Crystal record: Gd3Fe11Si4 (P6/mmm)

The starting structure is that of Dy3Co11B4 (P6/mmm), with Dy replaced by Gd, Co replaced by Fe, and B replaced by Si.

Method
VASP relaxed the atoms and the lattice in PBE+U, with PBE PAW potentials (Si, Fe_pv, Gd), a 520 eV cutoff, Gaussian smearing of 0.1 eV, U = 6 eV on Gd f and 6×6×3 k-points along the computed cell's own vectors. The spins are collinear and spin–orbit coupling is left out, so no moment has an orbital part. An atom's moment is the part within a sphere round it, so the atoms' moments needn't add up to the cell's. In a test, such moments on V to Ni lay typically 0.2 to 0.4 μB from measured ordered moments. In a test, a search of spin orders like the one below ended with antiparallel spins for three in four known antiferromagnets, and with parallel ones for seven in eight ferromagnets.

Computing times, on virtual CPUs of a shared server
Method | k-points | Work | Runs | Total CPU time
PBE+U (VASP) | 6×6×3 | 1 cell of 18 atoms, relaxed | 5 | 26 h
A total includes any relaxation, mostly from another method's geometry, and further runs for band edges, spin states, other properties or references, whose cells and meshes can differ.

The PBE+U formation energy is against the pure elements, each relaxed by the same method, and has no fitted corrections. In a test on known compounds, such values lay typically 0.05 eV per atom from measured enthalpies, and over 0.18 in one case of ten. It doesn't show whether the crystal is stable against other compounds.

Structure
The crystal is hexagonal, P6/mmm (No. 191), with a = 5.158 Å, c = 11.326 Å. These and the sites are of the conventional cell, and the computed one has 18 atoms.

Element | Site | Position | Spin moment in PBE+U (μB)
Si | 4h | 1/3, 2/3, 0.3385 | 0.06
Fe | 3g | 0, 1/2, 1/2 | −1.41
Fe | 6i | 0, 1/2, 0.1728 | −2.02
Fe | 2c | 1/3, 2/3, 0 | −2.43
Gd | 2e | 0, 0, 0.3362 | 7.05
Gd | 1a | 0, 0, 0 | 7.06

Results
Property | Method and value
Net spin moment of the 18-atom cell | PBE+U gives 2.42 μB
Formation energy | PBE+U gives −0.347 eV/atom
Volume | PBE+U gives 14.49 Å³ per atom

In PBE+U the state given has antiparallel spins that don't cancel, and no gap or one of under 0.1 eV. Its spins started with sizes of 3 μB on Fe and 7 μB on Gd. The crystal was first relaxed from a start with the spin of Gd opposed to those of the 3d metals, and one other pattern of signs was then tried at that geometry. The first state is the one given. The other had parallel spins, with a net moment of 39.52 μB for this cell, and lay 53 meV per atom of Fe or Gd above it. An order that wasn't tried may lie lower. The relaxation kept the symmetry of the atoms and their starting spins. Any distortions of under 0.02 Å were then averaged out.